Hexagonal Ta2TiB6 from first principles

This crystal was modelled from Ta2NbB6 (P6/mmm) by replacing Nb by Ti.

How was it computed?
Structure relaxed by r2SCAN in our DFT code. Relaxed separately: PBEsol (our DFT code) and the machine-learned potential SevenNet-0.

Computing times, on virtual CPUs of a shared AMD EPYC server
Method | k-points | One run
r2SCAN (our DFT code) | 7×7×10 | 21 s on 1 CPU
PBEsol (our DFT code) | 7×7×10 | 12 s on 1 CPU
SCAN (GPAW) | 7×7×10 | not given
mBEEF (VASP) | 7×7×10 | not given
HSE06 (our DFT code) | 7×7×10 | 30 s on 4 CPUs
SevenNet-0 | n/a | under 1 s on 1 CPU
PBEsol+DMFT (w2dynamics) | 18×12×12 | not given
One run is the wall time to compute the 9-atom cell from scratch, at fixed geometry with those k-points, plus any analysis of its bands, orbitals and charges, which differs between methods. DMFT's k-points and times are for primitive cells, which can have fewer atoms, and one run covers its bands and all the iterations of its loop.

The resistivity is only the part that phonons cause in a perfect, ordered crystal, by the Boltzmann equation with harmonic phonons and no thermal expansion. In tests, half of 74 compounds measured 1.1 to 2 times r2SCAN's value, or 1.2 to 2.1 times PBEsol's, in part from their defects. A quarter measured more, carbides often several times as much, and a few about a third less than was computed. Spin-orbit coupling is left out, and can matter with Ta: in tests with Ta, W, Re, Ir and Pt, leaving it out put the resistivity 4 to 36% low. The mean over directions is the inverse of the mean conductivity, and is near a polycrystal's value. The density of states is a broadened average over interpolated bands, and can be 20% or more from the value at the Fermi level itself.

Where are the atoms?
Hexagonal, P6/mmm (No. 191), with a = 5.324 Å, c = 3.267 Å
B 6k (0, 0.3307, 1/2)
Ti 1a (0, 0, 0)
Ta 2c (1/3, 2/3, 0)

What is known of its stability?
At 0 K, r2SCAN finds no imaginary vibration in a supercell of 144 atoms.

What does the calculation predict?
Property | Method and value
Formation energy (eV/atom) | r2SCAN gives −0.859, PBEsol gives −0.885, SevenNet-0 gives −0.864
Volume per atom (Å³) | r2SCAN gives 8.91, PBEsol gives 8.81, SevenNet-0 gives 9.07
Resistivity from phonons at 300 K (mean over directions), in μΩ cm | r2SCAN gives 6.22, PBEsol gives 5.63
Bulk modulus (GPa) | PBEsol gives 303, SevenNet-0 gives 309
Density of states at E_F (states/eV per atom) | r2SCAN gives 0.24, PBEsol gives 0.24

It has no band gap in r2SCAN, and the states at the Fermi level are mainly Ta d, Ti d and B p. It has none in HSE06 either. Dynamical mean-field theory (PBEsol+DMFT in w2dynamics; U = 3.7 eV and J = 0.57 eV on Ti d) describes the paramagnet at 600 K. Such results depend on U and J. The paramagnet is a Fermi liquid. It has a mass enhancement of 1.0 and no large unscreened d moment.